Hexagonal PbSnAs2 from first principles

PbSnAs2 was modelled from PbGeSb2 (P3m1; itself made from GaN by substitution) by replacing Ge by Sn, then replacing Sb by As.

How was it computed?
The geometry is from LDA (VASP, 450 eV cutoff) under symmetry constraints. Values from the machine-learned potential PET-MAD-S 1.6 follow a separate relaxation.

Computing times, on virtual CPUs of a shared server
Method | k-points | One run
LDA (VASP) | 9×9×7 | 46 s on 1 CPU
rSCAN (VASP) | 9×9×7 | 3.6 min on 1 CPU
PET-MAD-S 1.6 | n/a | under 1 s on 1 CPU
One run is the wall time to compute the 4-atom cell from scratch, at fixed geometry with those k-points, plus any analysis of its bands, orbitals and charges, which differs between methods.

A machine-learned potential finds that this structure, once disturbed, distorts and gains at least 78 meV per atom. The density of states is a broadened average over interpolated bands, and can be 20% or more from the value at the Fermi level itself. In a related crystal, the density of states at E_F still moved on a denser k-mesh. The Fermi velocity is from interpolated bands, which at times puts it 10 to 20% too low.

Where are the atoms?
The crystal is hexagonal (P-6m2). Its primitive cell in extended XYZ format, in Å:
4
Lattice="4.8317 0 0 -2.4158 4.1844 0 0 0 5.7168" pbc="T T T"
Sn 0 0 2.501
As 0 0 5.359
As 2.416 1.395 2.501
Pb 2.416 1.395 5.359

What does the calculation predict?
Property | Method and value
Formation energy (eV/atom) | LDA gives 0.081, PET-MAD-S 1.6 gives 0.132
Volume per atom (Å³) | LDA gives 28.89, PET-MAD-S 1.6 gives 30.28
Density of states at E_F (states/eV per atom) | LDA gives 0.25
Mean Fermi velocity (10⁵ m/s) | LDA gives 7.0

It has no band gap in LDA.

What is known of its stability?
At 0 K, PET-MAD-S 1.6 finds it unstable against strain. In LDA it is unstable against its elements.